Hexagonal Au4InGe from first principles

Au4InGe was derived from Cu4InGe (P-6m2; itself made from Ni2In by substitution) by replacing Cu by Au.

How was it computed?
VASP relaxed the cell in PBE, with PBE PAW potentials (Ge_d, In_d, Au), a 520 eV cutoff, Gaussian smearing of 0.1 eV. A copy was also relaxed with the machine-learned potential PET-MAD-S 1.6.

Computing times, on virtual CPUs of a shared server
Method | k-points | One run
PBE (VASP) | 10×10×7 | 1.7 min on 1 CPU
r2SCAN (VASP) | 10×10×7 | 8.1 min on 2 CPUs
PET-MAD-S 1.6 | n/a | under 1 s on 1 CPU
One run is the wall time to compute the 6-atom cell from scratch, at fixed geometry with those k-points, plus any analysis of its bands, orbitals and charges, which differs between methods.

A machine-learned potential finds that this structure, once disturbed, distorts and gains at least 65 meV per atom. The density of states is a broadened average over interpolated bands, and can be 20% or more from the value at the Fermi level itself.

Where are the atoms?
data_Au4InGe
_symmetry_space_group_name_H-M 'P-6m2'
_symmetry_Int_Tables_number 187
_cell_length_a 4.816
_cell_length_b 4.816
_cell_length_c 5.752
_cell_angle_alpha 90
_cell_angle_beta 90
_cell_angle_gamma 120
loop_
_atom_site_label
_atom_site_fract_x
_atom_site_fract_y
_atom_site_fract_z
Au1 0 0 0.2491
Au2 0.6667 0.3333 0.5
Au3 0.3333 0.6667 0
Ge1 0.6667 0.3333 0
In1 0.3333 0.6667 0.5

What does the calculation predict?
Formation energy (eV/atom): PBE gives 0.005, PET-MAD-S 1.6 gives 0.070
Volume per atom (Å³): PBE gives 19.25, PET-MAD-S 1.6 gives 18.65
Density of states at E_F (states/eV per atom): PBE gives 0.33

It has no band gap in PBE.

What is known of its stability?
At 0 K, PET-MAD-S 1.6 finds it unstable, with imaginary vibration at the zone centre (down to 39i cm⁻¹).